Magnetic moments of Eu2Ag2Ge3 (Cmcm)

The starting structure is that of Li2Sm2Ge3 (Cmcm), with Sm replaced by Eu, and Li replaced by Ag.

Method
VASP relaxed the atoms and the lattice in PBE+U, with PBE PAW potentials (Ge_d, Ag, Eu), a 520 eV cutoff, Gaussian smearing of 0.1 eV, U = 6 eV on Eu f and 6×4×6 k-points along the computed cell's own vectors. The spins are collinear and spin–orbit coupling is left out, so no moment has an orbital part. An atom's moment is the part within a sphere round it, so the atoms' moments needn't add up to the cell's. In a test, a search of spin orders like the one below ended with antiparallel spins for three in four known antiferromagnets, and with parallel ones for seven in eight ferromagnets.

Computing times, on virtual CPUs of a shared Intel Xeon server
Method | k-points | Work | Runs | Total CPU time
PBE+U (VASP) | 6×4×6 | 1 cell of 14 atoms, relaxed | 7 | 150 h
A total includes any relaxation, mostly from another method's geometry, and further runs for band edges, spin states, other properties or references, whose cells and meshes can differ.

The PBE+U formation energy is against the pure elements, each relaxed by the same method, and has no fitted corrections. In a test on known compounds, such values lay typically 0.05 eV per atom from measured enthalpies, and over 0.18 in one case of ten. It doesn't show whether the crystal is stable against other compounds.

Results
Net spin moment of the 14-atom cell: PBE+U gives 28.34 μB
Formation energy: PBE+U gives −0.444 eV/atom
Volume: PBE+U gives 23.22 Å³ per atom

In PBE+U the state given has parallel spins, and no gap or one of under 0.1 eV. Its spins started with sizes of 7 μB on Eu. The crystal was first relaxed from a start with parallel spins, and two other patterns of signs were then tried at that geometry. The first state is the one given. The nearest other had antiparallel spins that cancel, and lay within 1 meV per atom of Eu of it, above or below. So small a difference leaves the true order open. The relaxation kept the symmetry of the atoms and their starting spins. Any distortions of under 0.02 Å were then averaged out.

Structure
The crystal is orthorhombic (Cmcm). Its 14-atom cell in extended XYZ format, in Å:
14
Lattice="4.5963 0 0 0 0 7.2515 2.2982 -9.7526 0" pbc="T T T"
Ge 2.298 -8.636 6.698
Ge 4.596 -1.116 0.554
Ge 2.298 -8.636 4.18
Ge 4.596 -1.116 3.072
Ge 2.298 -4.382 5.439
Ge 4.596 -5.371 1.813
Ag 2.298 -6.108 3.22
Ag 4.596 -3.644 4.032
Ag 2.298 -6.108 0.406
Ag 4.596 -3.644 6.845
Eu 2.298 -1.122 5.439
Eu 4.596 -8.63 1.813
Eu 4.596 -6.682 5.439
Eu 2.298 -3.07 1.813

Spin moments in μB, in the same order of atoms:
PBE+U: −0.01 −0.01 −0.01 −0.01 0.00 0.00 0.00 0.00 0.00 0.00 6.73 6.73 6.72 6.72